Relaxed structures: YSc4In3N8

One point defect at a time was put into YSc4In3N8: N vacancy (site 2 of 8); Sc vacancy (site 3 of 4); Y-on-In antisite (site 2 of 3). The perfect cell has 32 atoms. Its lattice was held, and the atoms relaxed.

YSc4In3N8 (Pm), relaxed in r2SCAN:
{"group": "Pm", "cell": {"a": 5.655, "b": 3.269, "c": 10.774, "beta": 99.54}, "sites": [["In", "1a", 0.2443, 0, 0.7488], ["In", "1b", 0.2488, 0.5, 0.2494], ["In", "1b", 0.5043, 0.5, 0.9987], ["N", "1a", 0.108, 0, 0.378], ["N", "1a", 0.3759, 0, 0.1246], ["N", "1a", 0.6382, 0, 0.8735], ["N", "1a", 0.8709, 0, 0.626], ["N", "1b", 0.1152, 0.5, 0.8791], ["N", "1b", 0.3713, 0.5, 0.6271], ["N", "1b", 0.6424, 0.5, 0.3697], ["N", "1b", 0.8786, 0.5, 0.124], ["Sc", "1a", 0.0053, 0, 0.0011], ["Sc", "1a", 0.7537, 0, 0.2469], ["Sc", "1b", 0.7531, 0.5, 0.7544], ["Sc", "1b", 0.9933, 0.5, 0.4988], ["Y", "1a", 0.4967, 0, 0.4998]]}

A neutral N vacancy (site 2 of 8) in YSc4In3N8 (Pm), 32-atom cell, spin-polarized, relaxed in r2SCAN:
31
Lattice="-5.6545 3.2691 -0.0264 5.6545 3.2691 0.0264 1.8352 -3.2691 -10.6161" pbc="T T T"
In 4.657 -1.618 -10.576
In 4.657 1.618 -10.576
N 0.969 -1.634 -9.337
N -2.011 0 -9.273
N 3.613 0 -9.324
N 0.969 1.634 -9.337
Sc 2.883 -1.527 -8.085
Sc 2.883 1.527 -8.085
In 0.006 0 -7.967
In 0.342 3.269 -7.735
N 1.869 0 -6.654
N -0.974 1.622 -6.683
N 4.681 1.647 -6.656
Y 3.732 0 -5.313
Y 3.723 3.269 -5.289
Sc 0.886 -1.55 -5.232
Sc 0.886 1.55 -5.232
N 0.006 0 -4.034
N -2.987 1.631 -3.957
N 0.069 3.269 -4.035
N 2.668 1.638 -3.93
In -0.979 1.638 -2.648
In 4.676 1.631 -2.622
Sc -3.808 3.269 -2.603
Sc 1.819 3.269 -2.634
N 0.896 1.628 -1.322
N -1.928 3.269 -1.34
N 3.743 3.269 -1.315
N 0.896 4.91 -1.322
Sc -0.035 3.269 -0.05
Sc 5.629 3.269 0.027

A neutral N vacancy (site 2 of 8) in YSc4In3N8 (Pm), 32-atom cell, spin-polarized, relaxed in PBEsol:
31
Lattice="-5.6259 3.2544 -0.031 5.6259 3.2544 0.031 1.8169 -3.2544 -10.557" pbc="T T T"
In 4.623 -1.611 -10.513
In 4.623 1.611 -10.513
N 0.965 -1.629 -9.284
N 3.586 0 -9.261
N 0.965 1.629 -9.284
N -2.023 0 -9.218
Sc 2.861 -1.52 -8.04
Sc 2.861 1.52 -8.04
In 0.004 0 -7.918
In 0.329 3.254 -7.694
N 1.863 0 -6.616
N -0.977 1.614 -6.641
N 4.649 1.64 -6.61
Y 3.707 0 -5.273
Y 3.705 3.254 -5.251
Sc 0.874 -1.545 -5.198
Sc 0.874 1.545 -5.198
N 0.013 0 -4.018
N 0.08 3.254 -4.029
N -2.98 1.623 -3.943
N 2.646 1.631 -3.912
In -0.978 1.631 -2.641
In 4.648 1.623 -2.61
Sc -3.795 3.254 -2.594
Sc 1.807 3.254 -2.62
N 0.889 1.622 -1.314
N -1.92 3.254 -1.334
N 3.722 3.254 -1.307
N 0.889 4.887 -1.314
Sc -0.037 3.254 -0.057
Sc 5.602 3.254 0.026

A neutral Sc vacancy (site 3 of 4) in YSc4In3N8 (Pm), 32-atom cell, spin-polarized, relaxed in r2SCAN:
31
Lattice="-5.6545 3.2691 -0.0264 5.6545 3.2691 0.0264 1.8352 -3.2691 -10.6161" pbc="T T T"
Sc 1.817 -3.24 -10.574
Sc 1.817 -0.029 -10.574
In -1.057 1.635 -10.536
N 0.833 -1.635 -9.431
N -1.956 -0.101 -9.356
N 3.699 0.101 -9.33
N 0.957 1.635 -9.335
In 0.011 -0.008 -7.956
Sc 2.747 1.635 -7.98
In 0.011 3.277 -7.956
N 1.806 0.104 -6.553
N -0.787 1.635 -6.578
N 4.713 1.635 -6.645
N 1.806 3.166 -6.553
Y -1.903 0.026 -5.392
Sc -4.683 1.635 -5.409
Y -1.903 3.243 -5.392
Sc 0.949 1.635 -5.254
N 0.062 -0.017 -3.977
N -2.957 1.635 -3.959
N 0.062 3.286 -3.977
N 2.723 1.635 -3.889
In -0.941 1.635 -2.673
In 4.695 1.635 -2.649
Sc -3.8 3.266 -2.645
Sc 1.854 3.272 -2.619
N 0.919 1.635 -1.293
N -1.892 3.28 -1.347
N 3.762 3.259 -1.32
N 0.921 4.904 -1.321
In -2.837 1.635 -0.082

A neutral Sc vacancy (site 3 of 4) in YSc4In3N8 (Pm), 32-atom cell, spin-polarized, relaxed in PBEsol (doubtful):
31
Lattice="-5.6259 3.2544 -0.031 5.6259 3.2544 0.031 1.8169 -3.2544 -10.557" pbc="T T T"
Sc 1.815 -3.222 -10.498
Sc 1.815 -0.032 -10.498
In -1.072 1.627 -10.454
N 0.843 -1.627 -9.384
N -1.962 -0.1 -9.31
N 3.664 0.1 -9.279
N 0.966 1.627 -9.287
In 0.007 -0.006 -7.914
Sc 2.741 1.627 -7.94
In 0.007 3.261 -7.914
N 4.682 1.627 -6.595
N 1.801 0.103 -6.51
N -0.798 1.627 -6.535
N 1.801 3.151 -6.51
Sc 0.965 -1.627 -5.367
Y -1.899 0.026 -5.362
Y -1.899 3.228 -5.362
Sc 0.938 1.627 -5.241
N 0.066 -0.018 -3.97
N 0.066 3.273 -3.97
N -2.955 1.627 -3.942
N 2.692 1.627 -3.87
In -0.944 1.627 -2.661
In 4.668 1.627 -2.633
Sc -3.791 3.25 -2.626
Sc 1.835 3.259 -2.594
N 0.906 1.627 -1.3
N 3.732 3.237 -1.313
N -1.894 3.272 -1.344
N 0.906 4.882 -1.333
In 2.795 4.882 -0.027

A neutral Y-on-In antisite (site 2 of 3) in YSc4In3N8 (Pm), 32-atom cell, relaxed in r2SCAN:
32
Lattice="-5.6545 3.2691 -0.0264 5.6545 3.2691 0.0264 1.8352 -3.2691 -10.6161" pbc="T T T"
Y -0.979 1.635 -10.619
In 4.635 1.635 -10.589
N 0.94 -1.635 -9.334
N -2.04 0 -9.268
N 1.004 1.635 -9.341
N 3.615 0 -9.242
Sc 2.741 -1.635 -7.975
Sc 2.773 1.635 -7.999
In -0.017 -0.002 -7.948
In -0.017 3.271 -7.948
N -0.953 1.635 -6.669
N 1.864 -0.005 -6.633
N 4.701 1.635 -6.635
N 1.864 3.274 -6.633
Y -1.896 0.002 -5.317
Sc -4.71 1.635 -5.324
Sc 0.948 1.635 -5.297
Y -1.896 3.267 -5.317
N 0.079 0 -4.018
N -2.97 1.635 -3.959
N 0.079 3.269 -4.018
N 2.698 1.635 -3.926
In -0.944 4.904 -2.664
Sc 1.84 -0.013 -2.644
In -0.934 1.635 -2.63
Sc 1.84 3.282 -2.644
N -1.873 3.247 -1.355
N 0.947 1.635 -1.309
N 3.782 3.291 -1.328
N 0.926 4.904 -1.321
Sc 0.004 0.002 -0.004
Sc 0.004 3.267 -0.004

A neutral Y-on-In antisite (site 2 of 3) in YSc4In3N8 (Pm), 32-atom cell, relaxed in PBEsol:
32
Lattice="-5.6259 3.2544 -0.031 5.6259 3.2544 0.031 1.8169 -3.2544 -10.557" pbc="T T T"
Y -0.98 1.627 -10.561
In 4.597 1.627 -10.522
N 0.932 -1.627 -9.286
N 1 1.627 -9.3
N -2.049 0.007 -9.218
N 3.577 -0.007 -9.187
Sc 2.72 -1.627 -7.927
In -0.022 -0.001 -7.903
Sc 2.752 1.627 -7.947
In -0.022 3.255 -7.903
N 1.856 -0.004 -6.592
N -0.96 1.627 -6.627
N 4.665 1.627 -6.59
N 1.856 3.258 -6.592
Y -1.889 0.002 -5.287
Sc -4.688 1.627 -5.298
Sc 0.942 1.627 -5.267
Y -1.889 3.252 -5.287
N 0.082 0 -4.006
N 0.082 3.254 -4.006
N -2.968 1.627 -3.944
N 2.672 1.627 -3.907
Sc 1.827 -0.013 -2.625
In -0.931 1.627 -2.62
In 4.682 1.627 -2.627
Sc 1.827 3.268 -2.625
N 0.952 1.627 -1.3
N -1.867 3.234 -1.348
N 3.759 3.275 -1.317
N 0.919 4.882 -1.317
Sc 0.005 0.003 -0.004
Sc 0.005 3.252 -0.004
